Relaxed structures: Ge4Si3C

Films of Ge4Si3C with (11-20) faces were cut to different thicknesses. Each has the bulk's composition, and bare surfaces. Indices refer to the conventional cell of the ordered crystal (P3m1). The in-plane lattice was held at the bulk's, and all atoms relaxed.

The (11-20) surface of Ge4Si3C (P3m1), 3.7 Å film, relaxed in r2SCAN (VASP):
16
Lattice="12.4142 0 0 0 6.4912 0 0 0 14.8719" pbc="T T F"
Ge 10.457 5.02 6.081
Ge 3.97 1.448 6.195
Ge 7.226 3.262 6.232
Si 5.075 3.212 7.226
Si 8.363 5.025 7.223
Si 1.888 1.538 7.302
C 1.083 3.182 7.333
Ge 11.595 3.278 7.338
Ge 11.595 0.033 7.533
C 1.083 6.428 7.539
Si 8.363 1.78 7.649
Si 1.888 4.784 7.57
Si 5.075 6.457 7.646
Ge 7.226 0.016 8.64
Ge 3.97 4.693 8.677
Ge 10.457 1.774 8.791

The (11-20) surface of Ge4Si3C (P3m1), 3.7 Å film, relaxed in PBEsol (GPAW):
16
Lattice="12.4691 0 0 0 6.4813 0 0 0 14.8719" pbc="T T F"
Ge 3.991 1.455 6.148
Ge 10.491 4.992 6.056
Ge 7.247 3.283 6.197
Si 5.1 3.208 7.244
Si 8.405 5.027 7.249
Si 1.909 1.528 7.299
C 1.09 3.168 7.333
Ge 11.642 3.265 7.353
Ge 11.642 0.024 7.519
C 1.09 6.409 7.539
Si 8.405 1.787 7.623
Si 1.909 4.768 7.573
Si 5.1 6.448 7.628
Ge 7.247 0.042 8.675
Ge 3.991 4.695 8.724
Ge 10.491 1.751 8.816

The (11-20) surface of Ge4Si3C (P3m1), 5.6 Å film, relaxed in r2SCAN (VASP):
24
Lattice="12.4142 0 0 0 6.4912 0 0 0 16.7438" pbc="T T F"
Ge 3.975 1.006 6.045
Ge 7.341 2.972 6.053
Ge 10.586 5.533 6.061
Ge 11.568 3.425 6.892
Si 5.105 2.944 6.97
Si 1.879 1.419 7.15
Si 8.414 4.908 7.082
C 1.024 3.127 7.579
C 1.124 0.056 8.372
Ge 7.214 0.14 8.372
Si 4.778 0.59 8.372
Ge 10.364 1.901 8.372
Si 8.088 2.523 8.372
Si 1.86 4.672 8.372
Ge 4.231 4.691 8.372
Ge 11.526 6.161 8.372
C 1.024 3.127 9.164
Si 1.879 1.419 9.594
Si 8.414 4.908 9.662
Si 5.105 2.944 9.773
Ge 11.568 3.425 9.851
Ge 3.975 1.006 10.699
Ge 7.341 2.972 10.691
Ge 10.586 5.533 10.683

The (11-20) surface of Ge4Si3C (P3m1), 5.6 Å film, relaxed in PBEsol (GPAW):
24
Lattice="12.4691 0 0 0 6.4813 0 0 0 16.7438" pbc="T T F"
Ge 4 0.985 6.02
Ge 7.387 2.922 6.035
Ge 10.622 5.544 6.052
Ge 11.612 3.427 6.907
Si 5.142 2.937 6.985
Si 1.895 1.426 7.139
Si 8.458 4.887 7.087
C 1.03 3.125 7.589
C 1.14 0.069 8.372
Ge 7.216 0.143 8.372
Si 4.754 0.653 8.372
Ge 10.39 1.866 8.372
Si 8.105 2.54 8.372
Si 1.874 4.686 8.372
Ge 4.268 4.715 8.372
Ge 11.59 6.117 8.372
C 1.03 3.125 9.155
Si 1.895 1.426 9.605
Si 8.458 4.887 9.657
Si 5.142 2.937 9.759
Ge 11.612 3.427 9.836
Ge 4 0.985 10.724
Ge 7.387 2.922 10.709
Ge 10.622 5.544 10.692

The (11-20) surface of Ge4Si3C (P3m1), 7.5 Å film, relaxed in r2SCAN (VASP):
32
Lattice="12.4142 0 0 0 6.4912 0 0 0 18.6157" pbc="T T F"
Ge 7.341 2.975 5.929
Ge 10.641 5.492 6.057
Ge 3.868 1.07 6.167
Si 5.059 3.005 6.775
Ge 11.669 3.42 6.831
Si 8.407 4.912 6.82
C 1.072 3.162 7.319
Si 1.834 1.485 7.398
Si 4.979 0.207 8.193
Si 8.122 2.304 8.207
C 1.088 0.037 8.345
Ge 7.368 0.012 8.298
Ge 11.494 6.354 8.269
Ge 10.483 2.046 8.357
Si 1.732 4.486 8.448
Ge 4.159 4.473 8.396
Si 1.732 1.24 10.167
Ge 4.159 1.227 10.22
Ge 11.494 3.108 10.347
C 1.088 3.283 10.271
Ge 7.368 3.257 10.318
Ge 10.483 5.292 10.259
Si 4.979 3.453 10.423
Si 8.122 5.55 10.409
Si 1.834 4.731 11.218
C 1.072 6.407 11.297
Ge 11.669 0.174 11.785
Si 8.407 1.667 11.796
Si 5.059 6.25 11.841
Ge 3.868 4.315 12.449
Ge 10.641 2.246 12.559
Ge 7.341 6.221 12.686

The (11-20) surface of Ge4Si3C (P3m1), 7.5 Å film, relaxed in PBEsol (GPAW):
32
Lattice="12.4691 0 0 0 6.4813 0 0 0 18.6157" pbc="T T F"
Ge 7.331 2.957 5.881
Ge 10.678 5.471 6.029
Ge 3.874 1.065 6.067
Si 5.078 2.96 6.834
Ge 11.73 3.416 6.865
Si 8.454 4.831 6.882
C 1.096 3.152 7.345
Si 1.876 1.476 7.388
Si 5.002 0.284 8.147
Si 8.146 2.373 8.19
Ge 7.406 0.036 8.285
Ge 11.563 6.3 8.263
C 1.106 0.045 8.374
Ge 10.51 2.011 8.371
Ge 4.175 4.506 8.426
Si 1.728 4.485 8.502
Si 1.728 1.244 10.114
Ge 4.175 1.265 10.19
C 1.106 3.285 10.242
Ge 10.51 5.252 10.245
Ge 7.406 3.276 10.331
Ge 11.563 3.059 10.353
Si 8.146 5.614 10.425
Si 5.002 3.525 10.469
Si 1.876 4.717 11.227
C 1.096 6.393 11.271
Si 8.454 1.591 11.733
Ge 11.73 0.176 11.75
Si 5.078 6.2 11.782
Ge 3.874 4.306 12.548
Ge 10.678 2.23 12.586
Ge 7.331 6.198 12.735

The (11-20) surface of Ge4Si3C (P3m1), 9.4 Å film, relaxed in r2SCAN (VASP):
40
Lattice="12.4142 0 0 0 6.4912 0 0 0 20.4876" pbc="T T F"
Ge 7.35 2.936 5.938
Ge 10.683 5.536 6.052
Ge 3.786 1.05 6.224
Si 5.043 2.964 6.776
Ge 11.725 3.447 6.78
Si 8.429 4.896 6.776
C 1.089 3.167 7.361
Si 1.861 1.529 7.564
Ge 7.363 0.019 8.188
Si 4.967 0.163 8.182
Si 8.182 2.27 8.192
Ge 10.552 2.08 8.309
Ge 4.099 4.455 8.327
Ge 11.502 6.359 8.295
C 1.116 0 8.564
Si 1.692 4.444 8.587
Si 1.712 0.732 10.244
Ge 4.152 1.079 10.244
Ge 7.354 3.212 10.244
Si 4.97 3.315 10.244
Ge 11.575 3.258 10.244
C 1.087 3.751 10.244
Ge 10.468 5.389 10.244
Si 8.089 5.478 10.244
C 1.116 0 11.923
Si 1.692 4.444 11.9
Ge 10.552 2.08 12.178
Ge 4.099 4.455 12.16
Ge 11.502 6.359 12.192
Ge 7.363 0.019 12.299
Si 4.967 0.163 12.305
Si 8.182 2.27 12.296
Si 1.861 1.529 12.923
C 1.089 3.167 13.126
Si 5.043 2.964 13.711
Ge 11.725 3.447 13.707
Si 8.429 4.896 13.712
Ge 3.786 1.05 14.263
Ge 10.683 5.536 14.436
Ge 7.35 2.936 14.549

The (11-20) surface of Ge4Si3C (P3m1), 9.4 Å film, relaxed in PBEsol (GPAW):
40
Lattice="12.4691 0 0 0 6.4813 0 0 0 20.4876" pbc="T T F"
Ge 7.357 2.879 5.923
Ge 10.694 5.527 6.029
Ge 3.77 1.047 6.164
Si 5.071 2.912 6.838
Ge 11.786 3.46 6.787
Si 8.464 4.807 6.835
C 1.106 3.168 7.382
Si 1.897 1.527 7.601
Ge 7.402 0.033 8.17
Si 4.994 0.255 8.162
Si 8.244 2.304 8.188
Ge 10.619 2.047 8.315
Ge 4.125 4.503 8.311
Ge 11.561 6.293 8.286
Si 1.707 4.474 8.593
C 1.116 6.466 8.565
Si 1.694 0.74 10.244
Ge 4.133 1.118 10.244
Ge 7.371 3.205 10.244
Ge 11.668 3.22 10.244
Si 4.978 3.358 10.244
C 1.116 3.752 10.244
Ge 10.494 5.345 10.244
Si 8.104 5.485 10.244
Si 1.707 4.474 11.895
C 1.116 6.466 11.922
Ge 10.619 2.047 12.173
Ge 4.125 4.503 12.177
Ge 11.561 6.293 12.201
Ge 7.402 0.033 12.318
Si 4.994 0.255 12.326
Si 8.244 2.304 12.299
Si 1.897 1.527 12.886
C 1.106 3.168 13.106
Si 5.071 2.912 13.649
Ge 11.786 3.46 13.7
Si 8.464 4.807 13.652
Ge 3.77 1.047 14.324
Ge 10.694 5.527 14.458
Ge 7.357 2.879 14.565
